Relaxed structures: Ga5Al2P4As3

In Ga5Al2P4As3, every Ga atom was replaced by B or In. Each began in the structure of Ga5Al2P4As3, and the atoms and the lattice relaxed within its symmetry.

B5Al2P4As3 (R3m), relaxed in PBEsol:
{"group": "R3m", "cell": {"a": 3.405, "c": 61.11}, "sites": [["Al", "3a", 0, 0, 0.4284], ["Al", "3a", 0, 0, 0.9968], ["As", "3a", 0, 0, 0.1155], ["As", "3a", 0, 0, 0.8269], ["As", "3a", 0, 0, 0.9564], ["B", "3a", 0, 0, 0.1492], ["B", "3a", 0, 0, 0.2783], ["B", "3a", 0, 0, 0.5696], ["B", "3a", 0, 0, 0.7132], ["B", "3a", 0, 0, 0.861], ["P", "3a", 0, 0, 0.2464], ["P", "3a", 0, 0, 0.3898], ["P", "3a", 0, 0, 0.5375], ["P", "3a", 0, 0, 0.6811]]}

In5Al2P4As3 (R3m), relaxed in r2SCAN:
{"group": "R3m", "cell": {"a": 4.147, "c": 71.273}, "sites": [["Al", "3a", 0, 0, 0.5739], ["Al", "3a", 0, 0, 0.9981], ["As", "3a", 0, 0, 0.0324], ["As", "3a", 0, 0, 0.1792], ["As", "3a", 0, 0, 0.8968], ["In", "3a", 0, 0, 0.1422], ["In", "3a", 0, 0, 0.286], ["In", "3a", 0, 0, 0.4275], ["In", "3a", 0, 0, 0.7129], ["In", "3a", 0, 0, 0.8597], ["P", "3a", 0, 0, 0.3221], ["P", "3a", 0, 0, 0.4634], ["P", "3a", 0, 0, 0.6071], ["P", "3a", 0, 0, 0.7486]]}

In5Al2P4As3 (R3m), relaxed in PBEsol:
{"group": "R3m", "cell": {"a": 4.134, "c": 70.973}, "sites": [["Al", "3a", 0, 0, 0.002], ["Al", "3a", 0, 0, 0.4261], ["As", "3a", 0, 0, 0.1033], ["As", "3a", 0, 0, 0.8209], ["As", "3a", 0, 0, 0.9675], ["In", "3a", 0, 0, 0.1404], ["In", "3a", 0, 0, 0.287], ["In", "3a", 0, 0, 0.5725], ["In", "3a", 0, 0, 0.7139], ["In", "3a", 0, 0, 0.8578], ["P", "3a", 0, 0, 0.2513], ["P", "3a", 0, 0, 0.3928], ["P", "3a", 0, 0, 0.5367], ["P", "3a", 0, 0, 0.6779]]}

In5Al2P4As3 (R3m), held on the lattice of Ga5Al2P4As3, relaxed in r2SCAN:
{"group": "R3m", "cell": {"a": 3.924, "c": 67.287}, "sites": [["Al", "3a", 0, 0, 0.5737], ["Al", "3a", 0, 0, 0.9973], ["As", "3a", 0, 0, 0.0318], ["As", "3a", 0, 0, 0.1792], ["As", "3a", 0, 0, 0.8973], ["In", "3a", 0, 0, 0.1424], ["In", "3a", 0, 0, 0.2862], ["In", "3a", 0, 0, 0.4275], ["In", "3a", 0, 0, 0.7128], ["In", "3a", 0, 0, 0.8602], ["P", "3a", 0, 0, 0.3225], ["P", "3a", 0, 0, 0.4634], ["P", "3a", 0, 0, 0.6071], ["P", "3a", 0, 0, 0.7485]]}

In5Al2P4As3 (R3m), held on the lattice of Ga5Al2P4As3, relaxed in PBEsol:
{"group": "R3m", "cell": {"a": 3.917, "c": 67.173}, "sites": [["Al", "3a", 0, 0, 0.5737], ["Al", "3a", 0, 0, 0.9972], ["As", "3a", 0, 0, 0.0317], ["As", "3a", 0, 0, 0.1792], ["As", "3a", 0, 0, 0.8973], ["In", "3a", 0, 0, 0.1423], ["In", "3a", 0, 0, 0.2863], ["In", "3a", 0, 0, 0.4275], ["In", "3a", 0, 0, 0.7128], ["In", "3a", 0, 0, 0.8603], ["P", "3a", 0, 0, 0.3225], ["P", "3a", 0, 0, 0.4634], ["P", "3a", 0, 0, 0.6072], ["P", "3a", 0, 0, 0.7485]]}
